Relaxed structures: SrFeO3

One point defect at a time was put into SrFeO3: Fe vacancy; O interstitial. The perfect cell has 35 atoms. Its lattice was held, and the atoms relaxed.

A neutral Fe vacancy in SrFeO3 (Pm-3m), 35-atom cell, spin-polarized, relaxed in r2SCAN:
{"group": "R-3", "cell": {"a": 14.321, "c": 6.63}, "sites": [["Fe", "18f", 0.0471, 0.2379, 0.1681], ["O", "9e", 0, 0.5, 0], ["O", "18f", 0.0223, 0.6219, 0.3413], ["O", "18f", 0.0239, 0.1299, 0.3147], ["O", "18f", 0.0781, 0.8592, 0.0004], ["Sr", "3a", 0, 0, 0], ["Sr", "18f", 0.0463, 0.2333, 0.6637]]}

A neutral Fe vacancy in SrFeO3 (Pm-3m), 35-atom cell, spin-polarized, relaxed in PBEsol:
{"group": "R-3", "cell": {"a": 14.168, "c": 6.559}, "sites": [["Fe", "18f", 0.0474, 0.2377, 0.168], ["O", "9e", 0, 0.5, 0], ["O", "18f", 0.0218, 0.6218, 0.3404], ["O", "18f", 0.0233, 0.1284, 0.3162], ["O", "18f", 0.0779, 0.8589, 0.9987], ["Sr", "3a", 0, 0, 0], ["Sr", "18f", 0.0463, 0.2337, 0.6635]]}

A neutral O interstitial in SrFeO3 (Pm-3m), 35-atom cell, spin-polarized, relaxed in r2SCAN:
36
Lattice="3.8276 -3.8276 -3.8276 -3.8276 0 -7.6551 7.6551 3.8276 0" pbc="T T T"
Fe 1.951 -1.909 -9.786
O 3.852 -1.909 -9.846
O 0.077 -1.916 -9.561
O 5.758 -0.01 -9.573
Fe 5.783 1.904 -9.509
O 2.491 -1.89 -8.037
O 5.67 -1.901 -7.672
Sr 7.586 -0.09 -7.66
Sr -0.034 0.054 -7.729
O 1.983 1.842 -7.695
Sr 3.897 0.09 -7.65
O 5.812 1.901 -7.638
Sr 3.829 3.797 -7.647
O 1.337 -1.937 -7.273
Fe 5.7 -1.904 -5.801
O -1.907 0.002 -5.817
Fe 1.903 1.886 -5.782
O 3.751 -1.912 -5.749
O 1.907 -0.002 -5.666
O 5.724 0.01 -5.737
O 3.828 1.914 -5.741
Fe 5.752 1.942 -5.701
O 9.576 -0.011 -5.636
Fe 1.876 -1.919 -5.525
O 7.631 1.909 -5.465
O 5.651 -1.916 -3.908
Sr 0.034 -0.054 -3.754
Sr 3.826 0.031 -3.836
Sr 7.655 0 -3.828
O 5.672 1.986 -3.787
O 2.004 -1.912 -3.747
O 5.734 0.011 -2.019
O 1.914 0 -1.914
O 3.806 1.921 -1.906
Fe 5.741 1.914 -1.914
O 7.677 1.907 -1.921

A neutral O interstitial in SrFeO3 (Pm-3m), 35-atom cell, spin-polarized, relaxed in PBEsol:
36
Lattice="3.7867 -3.7867 -3.7867 -3.7867 0 -7.5734 7.5734 3.7867 0" pbc="T T T"
Fe 1.94 -1.896 -9.687
O 3.816 -1.89 -9.747
O 5.698 -0.011 -9.475
Fe -1.843 -1.899 -9.419
O 0.062 -1.893 -9.438
O 2.463 -1.859 -7.963
O 5.61 -1.883 -7.593
Sr 7.497 -0.094 -7.58
Sr -0.034 0.05 -7.65
Sr 3.863 0.094 -7.566
O 1.962 1.817 -7.6
O 5.75 1.883 -7.554
Sr 3.789 3.755 -7.567
O 1.324 -1.928 -7.184
O -1.888 0.012 -5.754
O 3.725 -1.894 -5.709
Fe 5.63 -1.887 -5.727
O 5.662 0.011 -5.672
Fe 1.885 1.872 -5.712
O 3.787 1.893 -5.68
O 1.888 -0.012 -5.606
O 9.474 -0.012 -5.567
Fe 5.688 1.914 -5.648
Fe 1.847 -1.89 -5.459
O 7.544 1.89 -5.4
O 5.572 -1.893 -3.888
Sr 3.784 0.031 -3.793
Sr 7.573 0 -3.787
O 5.612 1.97 -3.76
O 2.001 -1.894 -3.685
Sr 0.034 -0.05 -3.71
O 5.673 0.012 -2.006
O 1.893 0 -1.893
O 3.749 1.901 -1.892
Fe 5.68 1.893 -1.893
O 7.611 1.886 -1.895
